Hf2Ti4BiSb (P-1)

Hf2Ti4BiSb was derived from HfTi2Sb (Cmcm) by replacing 50% of the Sb by Bi in an ordered pattern.

VASP relaxed the cell in r2SCAN, with PBE PAW potentials (Ti_sv, Sb, Hf_pv, Bi_d), a 450 eV cutoff, Gaussian smearing of 0.1 eV. A copy was also relaxed with PBEsol (Quantum ESPRESSO) and the machine-learned potential PET-MAD-S 1.6.

Computing times, on virtual CPUs of a shared Intel Xeon server
Method | k-points | One run
r2SCAN (VASP) | 6×6×3 | not given
r2SCAN (GPAW) | 6×6×3 | 20 min on 8 CPUs
PBEsol (Quantum ESPRESSO) | 6×6×3 | not given
rMS-RPBEl (VASP) | 6×6×3 | not given
PET-MAD-S 1.6 | n/a | under 1 s on 1 CPU
One run is the wall time to compute the 16-atom cell from scratch, at fixed geometry with those k-points, plus any analysis of its bands, orbitals and charges, which differs between methods.

The density of states is a broadened average over interpolated bands, and can be 20% or more from the value at the Fermi level itself. The k-mesh alone can make changes of about 3% in the density of states, so its trend here is hardly resolved.

{"space_group": "P-1 (No. 2)", "abc_angstrom": [5.592, 5.593, 10.39], "angles": [97.71, 97.7, 90.02], "sites": [["Ti", "2i", 0.3518, 0.0969, 0.8983], ["Ti", "2i", 0.1531, 0.3983, 0.1012], ["Ti", "2i", 0.1529, 0.9031, 0.1013], ["Ti", "2i", 0.648, 0.3981, 0.1009], ["Bi", "2i", 0.0473, 0.2977, 0.6898], ["Sb", "2i", 0.4527, 0.2033, 0.3108], ["Hf", "2i", 0.0254, 0.7757, 0.6013], ["Hf", "2i", 0.5244, 0.2738, 0.5972]]}

Method | Formation energy (eV/atom) | Volume per atom (Å³) | Bulk modulus (GPa) | Density of states within 0.4 eV of E_F (states/eV per atom)
r2SCAN | −0.313 | 19.94 | n/a | 0.75
PBEsol | −0.309 | 19.47 | n/a | 0.78
PET-MAD-S 1.6 | −0.309 | 20.01 | 103 | n/a

It has no band gap in r2SCAN, and the states at the Fermi level are mainly Ti d and Hf d.

At 0 K, PET-MAD-S 1.6 finds no imaginary vibration in a supercell of 64 atoms. Its r2SCAN energy of mixing from HfTi2Sb and HfTi2Bi in the Cmcm structure is +4 meV/atom.